Relaxed structures: TiPtSi

Hydrostatic pressure was applied to TiPtSi. The atoms and the lattice relaxed at each pressure.

TiPtSi (F-43m), relaxed in SCAN+rVV10 (VASP):
{"group": "F-43m", "cell": {"a": 5.825}, "sites": [["Pt", "4c", 0.25, 0.25, 0.25], ["Si", "4b", 0, 0, 0.5], ["Ti", "4a", 0, 0, 0]]}

TiPtSi (F-43m), at 2 GPa, relaxed in r2SCAN (VASP):
{"group": "F-43m", "cell": {"a": 5.849}, "sites": [["Pt", "4c", 0.25, 0.25, 0.25], ["Si", "4b", 0, 0, 0.5], ["Ti", "4a", 0, 0, 0]]}

TiPtSi (F-43m), at 2 GPa, relaxed in PBEsol (VASP):
{"group": "F-43m", "cell": {"a": 5.818}, "sites": [["Pt", "4c", 0.25, 0.25, 0.25], ["Si", "4b", 0, 0, 0.5], ["Ti", "4a", 0, 0, 0]]}

TiPtSi (F-43m), at 2 GPa, relaxed in LDA (GPAW):
{"group": "F-43m", "cell": {"a": 5.782}, "sites": [["Pt", "4c", 0.25, 0.25, 0.25], ["Si", "4b", 0, 0, 0.5], ["Ti", "4a", 0, 0, 0]]}

TiPtSi (F-43m), at 2 GPa, relaxed in SCAN+rVV10 (VASP):
{"group": "F-43m", "cell": {"a": 5.805}, "sites": [["Pt", "4c", 0.25, 0.25, 0.25], ["Si", "4b", 0, 0, 0.5], ["Ti", "4a", 0, 0, 0]]}

TiPtSi (F-43m), at 4 GPa, relaxed in r2SCAN (VASP):
{"group": "F-43m", "cell": {"a": 5.829}, "sites": [["Pt", "4c", 0.25, 0.25, 0.25], ["Si", "4b", 0, 0, 0.5], ["Ti", "4a", 0, 0, 0]]}

TiPtSi (F-43m), at 4 GPa, relaxed in PBEsol (VASP):
{"group": "F-43m", "cell": {"a": 5.799}, "sites": [["Pt", "4c", 0.25, 0.25, 0.25], ["Si", "4b", 0, 0, 0.5], ["Ti", "4a", 0, 0, 0]]}

TiPtSi (F-43m), at 4 GPa, relaxed in LDA (GPAW):
{"group": "F-43m", "cell": {"a": 5.763}, "sites": [["Pt", "4c", 0.25, 0.25, 0.25], ["Si", "4b", 0, 0, 0.5], ["Ti", "4a", 0, 0, 0]]}

TiPtSi (F-43m), at 4 GPa, relaxed in SCAN+rVV10 (VASP):
{"group": "F-43m", "cell": {"a": 5.786}, "sites": [["Pt", "4c", 0.25, 0.25, 0.25], ["Si", "4b", 0, 0, 0.5], ["Ti", "4a", 0, 0, 0]]}

TiPtSi (F-43m), at 6 GPa, relaxed in r2SCAN (VASP):
{"group": "F-43m", "cell": {"a": 5.81}, "sites": [["Pt", "4c", 0.25, 0.25, 0.25], ["Si", "4b", 0, 0, 0.5], ["Ti", "4a", 0, 0, 0]]}

TiPtSi (F-43m), at 6 GPa, relaxed in PBEsol (VASP):
{"group": "F-43m", "cell": {"a": 5.779}, "sites": [["Pt", "4c", 0.25, 0.25, 0.25], ["Si", "4b", 0, 0, 0.5], ["Ti", "4a", 0, 0, 0]]}

TiPtSi (F-43m), at 6 GPa, relaxed in LDA (GPAW):
{"group": "F-43m", "cell": {"a": 5.744}, "sites": [["Pt", "4c", 0.25, 0.25, 0.25], ["Si", "4b", 0, 0, 0.5], ["Ti", "4a", 0, 0, 0]]}

TiPtSi (F-43m), at 6 GPa, relaxed in SCAN+rVV10 (VASP):
{"group": "F-43m", "cell": {"a": 5.767}, "sites": [["Pt", "4c", 0.25, 0.25, 0.25], ["Si", "4b", 0, 0, 0.5], ["Ti", "4a", 0, 0, 0]]}

TiPtSi (F-43m), at 8 GPa, relaxed in r2SCAN (VASP):
{"group": "F-43m", "cell": {"a": 5.791}, "sites": [["Pt", "4c", 0.25, 0.25, 0.25], ["Si", "4b", 0, 0, 0.5], ["Ti", "4a", 0, 0, 0]]}

TiPtSi (F-43m), at 8 GPa, relaxed in PBEsol (VASP):
{"group": "F-43m", "cell": {"a": 5.761}, "sites": [["Pt", "4c", 0.25, 0.25, 0.25], ["Si", "4b", 0, 0, 0.5], ["Ti", "4a", 0, 0, 0]]}

TiPtSi (F-43m), at 8 GPa, relaxed in LDA (GPAW):
{"group": "F-43m", "cell": {"a": 5.727}, "sites": [["Pt", "4c", 0.25, 0.25, 0.25], ["Si", "4b", 0, 0, 0.5], ["Ti", "4a", 0, 0, 0]]}

TiPtSi (F-43m), at 8 GPa, relaxed in SCAN+rVV10 (VASP):
{"group": "F-43m", "cell": {"a": 5.75}, "sites": [["Pt", "4c", 0.25, 0.25, 0.25], ["Si", "4b", 0, 0, 0.5], ["Ti", "4a", 0, 0, 0]]}
